Relaxed structures: Ca2Rh4InGa3

In Ca2Rh4InGa3, one Ca atom in 6 was replaced by Ba or La. All runs used one cell of 30 atoms, in which the atoms and the lattice relaxed.

Ca2Rh4InGa3 (C222), relaxed in r2SCAN:
{"group": "C222", "cell": {"a": 6.12, "b": 6.121, "c": 10.06}, "sites": [["Ca", "4k", 0.25, 0.25, 0.2304], ["Ga", "2d", 0, 0, 0.5], ["Ga", "4k", 0.25, 0.25, 0.8831], ["In", "2c", 0, 0.5, 0.5], ["Rh", "2a", 0, 0, 0], ["Rh", "2b", 0, 0.5, 0], ["Rh", "4k", 0.25, 0.25, 0.6399]]}

Ca2Rh4InGa3 (C222), relaxed in PBEsol:
{"group": "C222", "cell": {"a": 6.063, "b": 6.064, "c": 10.09}, "sites": [["Ca", "4k", 0.25, 0.25, 0.2306], ["Ga", "2d", 0, 0, 0.5], ["Ga", "4k", 0.25, 0.25, 0.8818], ["In", "2c", 0, 0.5, 0.5], ["Rh", "2a", 0, 0, 0], ["Rh", "2b", 0, 0.5, 0], ["Rh", "4k", 0.25, 0.25, 0.6408]]}

Ca2Rh4InGa3 (C222), relaxed in HSE06:
{"group": "C222", "cell": {"a": 6.161, "b": 6.164, "c": 9.961}, "sites": [["Ca", "4k", 0.25, 0.25, 0.2289], ["Ga", "2d", 0, 0, 0.5], ["Ga", "4k", 0.25, 0.25, 0.8854], ["In", "2c", 0, 0.5, 0.5], ["Rh", "2a", 0, 0, 0], ["Rh", "2b", 0, 0.5, 0], ["Rh", "4k", 0.25, 0.25, 0.6391]]}

Ba substituting for Ca in Ca2Rh4InGa3 (C222), 1 in 6, relaxed in r2SCAN:
30
Lattice="4.3501 4.3352 0 -8.7048 4.3398 0 0 0 10.1581" pbc="T T T"
Ga 2.174 4.336 1.143
Ga -6.503 4.314 1.173
Ga -2.203 4.363 1.173
Ca -4.359 2.177 2.32
Ca -4.348 6.5 2.32
Ba -0.001 2.168 2.442
Rh -2.209 4.319 3.666
Rh 2.174 4.336 3.685
Rh -6.497 4.358 3.666
In -2.178 6.506 5.032
In -2.236 2.161 5.149
Ga -4.353 4.338 5.066
Ga -0.016 4.375 5.142
In -6.47 6.516 5.149
Ga -4.34 8.636 5.142
Rh -4.414 2.209 6.527
Rh -0.001 2.168 6.466
Rh -4.292 6.467 6.527
Ca -6.538 4.34 7.815
Ca -2.169 4.337 7.815
Ca 2.174 4.336 7.834
Ga -0.001 2.168 8.933
Ga -4.354 2.174 8.965
Ga -4.352 6.503 8.965
Rh -2.184 2.184 10.117
Rh -8.689 4.331 10.121
Rh -4.353 4.338 10.13
Rh -0.017 4.345 10.121
Rh -6.522 6.493 10.117
Rh -2.178 6.506 10.125

Ba substituting for Ca in Ca2Rh4InGa3 (C222), 1 in 6, relaxed in PBEsol:
30
Lattice="4.3062 4.293 0 -8.6155 4.2962 0 0 0 10.1779" pbc="T T T"
Ga -6.438 4.27 1.192
Ga -2.179 4.32 1.192
Ga 2.153 4.294 1.163
Ca -4.313 2.153 2.328
Ca -4.303 6.437 2.328
Ba -0.001 2.147 2.444
Rh -6.433 4.322 3.663
Rh -2.183 4.268 3.663
Rh 2.153 4.294 3.675
In -2.155 6.442 5.033
Ga -4.308 4.295 5.08
Ga -0.016 4.323 5.142
Ga -4.294 8.56 5.142
In -2.21 2.133 5.158
In -6.407 6.457 5.158
Rh -0.001 2.147 6.494
Rh -4.372 2.182 6.545
Rh -4.245 6.408 6.545
Ca -6.469 4.298 7.826
Ca -2.147 4.292 7.826
Ca 2.153 4.294 7.848
Ga -0.001 2.147 8.945
Ga -4.308 2.152 8.969
Ga -4.308 6.439 8.969
Rh -2.161 2.162 10.143
Rh -8.6 4.288 10.146
Rh -0.016 4.302 10.146
Rh -6.456 6.428 10.143
Rh -2.155 6.442 10.144
Rh -4.308 4.295 10.152

Ba substituting for Ca in Ca2Rh4InGa3 (C222), 1 in 6, relaxed in HSE06:
30
Lattice="4.3812 4.368 0 -8.7674 4.373 0 0 0 10.0394" pbc="T T T"
Ga -6.556 4.352 1.134
Ga -2.213 4.391 1.134
Ga 2.19 4.369 1.116
Ca -4.386 2.191 2.28
Ca -4.383 6.552 2.28
Ba -0.001 2.185 2.399
Rh -2.221 4.347 3.631
Rh -6.548 4.395 3.631
Rh 2.19 4.369 3.66
Ga -4.385 4.371 4.998
In -2.194 6.555 4.961
In -2.255 2.178 5.094
Ga -0.019 4.411 5.08
In -6.514 6.564 5.094
Ga -4.369 8.7 5.08
Rh -4.451 2.23 6.442
Rh -0.001 2.185 6.377
Rh -4.318 6.512 6.442
Ca -6.582 4.368 7.736
Ca -2.187 4.374 7.736
Ca 2.19 4.369 7.753
Ga -4.386 2.191 8.885
Ga -0.001 2.185 8.851
Ga -4.383 6.551 8.885
Rh -2.199 2.196 10
Rh -4.385 4.371 10.016
Rh -0.012 4.377 10.003
Rh -6.57 6.547 10
Rh -2.194 6.555 10.009
Rh -4.375 8.733 10.003

La substituting for Ca in Ca2Rh4InGa3 (C222), 1 in 6, relaxed in r2SCAN:
30
Lattice="4.323 4.3119 0 -8.6442 4.3102 0 0 0 10.17" pbc="T T T"
Ga -6.463 4.288 1.198
Ga -2.181 4.333 1.198
Ga 2.162 4.312 1.182
Ca -4.323 2.156 2.338
Ca -4.321 6.466 2.338
La 0 2.156 2.351
Rh -6.491 4.341 3.661
Rh -2.153 4.28 3.661
Rh 2.162 4.312 3.657
In -2.16 6.467 5.047
In -2.21 2.141 5.131
Ga -4.322 4.311 5.087
Ga -0.008 4.329 5.108
In -6.434 6.481 5.131
Ga -4.313 8.605 5.108
Rh 0 2.156 6.474
Rh -4.274 6.446 6.543
Rh -0.047 6.487 6.543
Ca -6.486 4.313 7.816
Ca -2.157 4.308 7.816
Ca 2.162 4.312 7.823
Ga 0 2.156 8.925
Ga -4.32 2.155 8.984
Ga -4.324 6.466 8.984
Rh -2.16 6.467 10.147
Rh 0.009 0.011 10.164
Rh 2.15 2.146 10.163
Rh -2.15 2.165 10.163
Rh -4.322 4.311 10.155
Rh -0.009 4.301 10.164

La substituting for Ca in Ca2Rh4InGa3 (C222), 1 in 6, relaxed in PBEsol:
30
Lattice="4.274 4.2628 0 -8.5419 4.2566 0 0 0 10.2282" pbc="T T T"
Rh 0.01 0.013 0.001
Rh -2.121 2.141 0
Rh 2.123 2.12 0
Rh -0.008 4.248 0.001
Ga -6.384 4.232 1.221
Ga -2.155 4.286 1.221
Ga 2.138 4.262 1.205
Ca -4.271 2.128 2.351
La 0.001 2.13 2.376
Ca -4.269 6.389 2.351
Rh -2.12 4.212 3.667
Rh -6.419 4.305 3.667
Rh 2.138 4.262 3.66
Ga -4.27 4.259 5.111
Ga -0.007 4.273 5.137
In -2.133 6.39 5.053
Ga -4.259 8.507 5.137
In -2.187 2.106 5.168
In -6.353 6.411 5.168
Rh 0.001 2.13 6.528
Rh -4.209 6.37 6.588
Rh -0.057 6.41 6.588
Ca -6.408 4.261 7.855
Ca -2.132 4.256 7.855
Ca 2.138 4.262 7.871
Ga -4.264 2.124 9.019
Ga 0.001 2.13 8.967
Ga -4.276 6.393 9.019
Rh -4.27 4.259 10.21
Rh -2.133 6.39 10.199

La substituting for Ca in Ca2Rh4InGa3 (C222), 1 in 6, relaxed in HSE06:
30
Lattice="4.3592 4.3507 0 -8.7161 4.3485 0 0 0 10.0282" pbc="T T T"
Ga -6.519 4.328 1.156
Ga -2.196 4.37 1.156
Ga 2.18 4.35 1.155
La 0 2.175 2.298
Ca -4.36 6.527 2.294
Ca 0.004 6.523 2.294
Rh -2.177 4.324 3.619
Rh -6.539 4.374 3.619
Rh 2.18 4.35 3.629
Ga -4.358 4.349 5.016
Ga -0.012 4.368 5.028
In -2.178 6.525 4.977
Ga -4.344 8.681 5.028
In -2.229 2.167 5.056
In -6.487 6.532 5.056
Rh 0 2.175 6.366
Rh -4.31 6.504 6.441
Rh -0.046 6.545 6.441
Ca -6.539 4.349 7.721
Ca -2.176 4.349 7.721
Ca 2.18 4.35 7.721
Ga 0 2.175 8.819
Ga -4.355 2.174 8.887
Ga -4.36 6.524 8.887
Rh 0.005 0.013 10.025
Rh -2.165 2.181 10.025
Rh 2.166 2.169 10.025
Rh -4.358 4.349 10.016
Rh -0.005 4.337 10.025
Rh -2.178 6.525 10.007
